Relaxed structures: Ca2Pd3Sb2

One point defect at a time was put into Ca2Pd3Sb2: Sb-on-Ca antisite; Pd vacancy (6-fold site); Sb vacancy. The perfect cell has 28 atoms. Its lattice was held, and the atoms relaxed.

Ca2Pd3Sb2 (C2/m), relaxed in PBEsol:
{"group": "C2/m", "cell": {"a": 10.833, "b": 4.275, "c": 6.98, "beta": 113.78}, "sites": [["Ca", "4i", 0.133, 0.5, 0.754], ["Pd", "2a", 0, 0, 0], ["Pd", "4i", 0.1126, 0, 0.4349], ["Sb", "4i", 0.1497, 0.5, 0.2296]]}

A neutral Sb-on-Ca antisite in Ca2Pd3Sb2 (C2/m), 28-atom cell, relaxed in r2SCAN:
28
Lattice="-2.7317 4.3476 6.4223 -2.7317 -4.3476 6.4223 10.8944 0 0.0305" pbc="T T T"
Pd 10.765 0 0.058
Sb 6.644 0 1.242
Sb 3.646 0 1.973
Pd 0.057 0 2.847
Pd 2.684 -2.015 3.595
Pd 8.016 0 3.587
Pd 2.684 2.015 3.595
Ca -0.56 -2.309 4.945
Sb 7.178 -2.138 4.933
Sb 7.178 2.138 4.933
Ca -0.56 2.309 4.945
Ca 4.766 0 4.994
Sb 1.552 0 5.111
Pd 2.781 -2.16 6.369
Pd 8.03 0 6.447
Pd 2.781 2.16 6.369
Sb -1.798 -2.214 7.902
Sb -1.798 2.214 7.902
Ca 5.998 -2.091 8.037
Sb 3.611 0 8.019
Ca 5.998 2.091 8.037
Ca 0.481 0 8.07
Pd 2.729 -2.347 9.156
Pd -2.681 0 9.177
Pd 2.729 2.347 9.156
Pd 5.386 0 10.134
Ca 2.227 0 11.121
Sb -0.861 0 11.204

A neutral Sb-on-Ca antisite in Ca2Pd3Sb2 (C2/m), 28-atom cell, relaxed in PBEsol:
28
Lattice="-2.7744 4.2754 6.4045 -2.7744 -4.2754 6.4045 10.8324 0 -0.0684" pbc="T T T"
Pd 10.677 0 -0.039
Sb 6.591 0 1.201
Sb 3.56 0 1.865
Pd 0.024 0 2.828
Pd 2.638 -1.973 3.55
Pd 7.991 0 3.503
Pd 2.638 1.973 3.55
Sb 7.079 -2.104 4.834
Sb 7.079 2.104 4.834
Ca -0.614 -2.257 4.905
Ca 4.687 0 4.919
Ca -0.614 2.257 4.905
Sb 1.509 0 5.07
Pd 2.711 -2.13 6.31
Pd 7.947 0 6.333
Pd 2.711 2.13 6.31
Sb -1.839 -2.178 7.844
Sb -1.839 2.178 7.844
Ca 5.914 -2.058 7.929
Sb 3.52 0 7.945
Ca 5.914 2.058 7.929
Ca 0.416 0 8.01
Pd 2.61 -2.314 9.077
Pd -2.762 0 9.149
Pd 2.61 2.314 9.077
Pd 5.296 0 10.017
Ca 2.095 0 11.048
Sb -0.965 0 11.153

A neutral Pd vacancy (6-fold site) in Ca2Pd3Sb2 (C2/m), 28-atom cell, relaxed in r2SCAN:
{"group": "C2/m", "cell": {"a": 13.958, "b": 8.695, "c": 10.894, "beta": 112.88}, "sites": [["Ca", "4i", 0.1212, 0.5, 0.366], ["Ca", "4i", 0.1277, 0, 0.367], ["Ca", "8j", 0.1233, 0.2559, 0.8672], ["Pd", "2b", 0, 0.5, 0], ["Pd", "4h", 0, 0.2534, 0.5], ["Pd", "4i", 0.2091, 0, 0.1068], ["Pd", "4i", 0.2201, 0.5, 0.1186], ["Pd", "8j", 0.2158, 0.2445, 0.6128], ["Sb", "4i", 0.1115, 0, 0.6491], ["Sb", "4i", 0.1188, 0.5, 0.65], ["Sb", "8j", 0.1191, 0.2516, 0.1516]]}

A neutral Pd vacancy (6-fold site) in Ca2Pd3Sb2 (C2/m), 28-atom cell, relaxed in PBEsol:
{"group": "C2/m", "cell": {"a": 13.959, "b": 8.551, "c": 10.833, "beta": 113.78}, "sites": [["Ca", "4i", 0.1197, 0.5, 0.3656], ["Ca", "4i", 0.1275, 0, 0.3688], ["Ca", "8j", 0.1234, 0.2565, 0.8675], ["Pd", "2b", 0, 0.5, 0], ["Pd", "4h", 0, 0.2534, 0.5], ["Pd", "4i", 0.2089, 0, 0.1035], ["Pd", "4i", 0.2195, 0.5, 0.1167], ["Pd", "8j", 0.2162, 0.2438, 0.6112], ["Sb", "4i", 0.1111, 0, 0.6499], ["Sb", "4i", 0.1195, 0.5, 0.6503], ["Sb", "8j", 0.1176, 0.2503, 0.1508]]}

A neutral Sb vacancy in Ca2Pd3Sb2 (C2/m), 28-atom cell, relaxed in r2SCAN:
27
Lattice="-2.7317 4.3476 6.4223 -2.7317 -4.3476 6.4223 10.8944 0 0.0305" pbc="T T T"
Ca 3.344 0 1.483
Sb 6.464 0 1.711
Pd 0.313 0 2.794
Pd 2.491 -2.016 3.691
Pd 8.325 0 3.659
Pd 2.491 2.016 3.691
Ca -0.435 -2.033 4.804
Ca 4.491 0 4.8
Ca -0.435 2.033 4.804
Sb 7.22 -2.117 4.936
Sb 7.22 2.117 4.936
Pd 2.848 -2.312 6.44
Pd -2.626 0 6.402
Pd 2.848 2.312 6.44
Sb -1.741 -2.193 7.838
Sb 3.523 0 7.797
Sb -1.741 2.193 7.838
Ca 6.006 -2.095 8.028
Ca 6.006 2.095 8.028
Ca 0.455 0 8.29
Pd -2.704 0 9.208
Pd 2.73 -2.137 9.285
Pd 2.73 2.137 9.285
Pd 5.137 0 9.982
Sb -0.983 0 11.334
Ca 2.146 0 11.446
Pd 5.469 0 12.765

A neutral Sb vacancy in Ca2Pd3Sb2 (C2/m), 28-atom cell, relaxed in PBEsol:
27
Lattice="-2.7744 4.2754 6.4045 -2.7744 -4.2754 6.4045 10.8324 0 -0.0684" pbc="T T T"
Ca 3.31 0 1.449
Sb 6.403 0 1.64
Pd 0.214 0 2.751
Pd 2.471 -2.001 3.639
Pd 8.254 0 3.562
Pd 2.471 2.001 3.639
Sb 7.123 -2.083 4.829
Ca -0.485 -1.996 4.785
Ca 4.422 0 4.758
Ca -0.485 1.996 4.785
Sb 7.123 2.083 4.829
Pd 2.755 -2.255 6.379
Pd -2.69 0 6.389
Pd 2.755 2.255 6.379
Sb 3.472 0 7.745
Sb -1.79 -2.153 7.803
Sb -1.79 2.153 7.803
Ca 5.927 -2.081 7.914
Ca 5.927 2.081 7.914
Ca 0.413 0 8.196
Pd 2.582 -2.099 9.198
Pd -2.795 0 9.177
Pd 2.582 2.099 9.198
Pd 5.111 0 9.867
Sb -1.091 0 11.271
Ca 2.015 0 11.344
Pd -5.497 0 12.694
